Computed properties of Hf2Nb2Ge3 (C2/m)

This crystal was modelled from Hf2Nb2C3 (C2/m) by replacing C by Ge.

Structure relaxed by r2SCAN in the program VASP. Relaxed separately: the machine-learned potential PET-MAD-S 1.6.

Computing times, on virtual CPUs of a shared Intel Xeon server
Method | k-points | One run
r2SCAN (VASP) | 11×11×7 | not given
r2SCAN (GPAW) | 11×11×7 | 6.2 min on 8 CPUs
PET-MAD-S 1.6 | n/a | under 1 s on 1 CPU
One run is the wall time to compute the 7-atom cell from scratch, at fixed geometry with those k-points, plus any analysis of its bands, orbitals and charges, which differs between methods.

The cell's proportions changed by 38% as it relaxed. The density of states is a broadened average over interpolated bands, and can be 20% or more from the value at the Fermi level itself.

data_Hf2Nb2Ge3
_symmetry_space_group_name_H-M 'C2/m'
_symmetry_Int_Tables_number 12
_cell_length_a 10.726
_cell_length_b 3.64
_cell_length_c 7.042
_cell_angle_alpha 90
_cell_angle_beta 112.65
_cell_angle_gamma 90
loop_
_atom_site_label
_atom_site_fract_x
_atom_site_fract_y
_atom_site_fract_z
Ge1 0 0 0
Ge2 0.6902 0 0.1871
Nb1 0.1345 0 0.4232
Hf1 0.3974 0 0.2411

At 0 K, PET-MAD-S 1.6 finds no imaginary vibration in a supercell of 56 atoms.

Property | r2SCAN | PET-MAD-S 1.6
Formation energy (eV/atom) | −0.435 | −0.434
Volume per atom (Å³) | 18.12 | 18.15
Bulk modulus (GPa) | n/a | 138
Density of states at E_F (states/eV per atom) | 0.36 | n/a

It has no band gap in r2SCAN, and the states at the Fermi level are mainly Nb d and Hf d.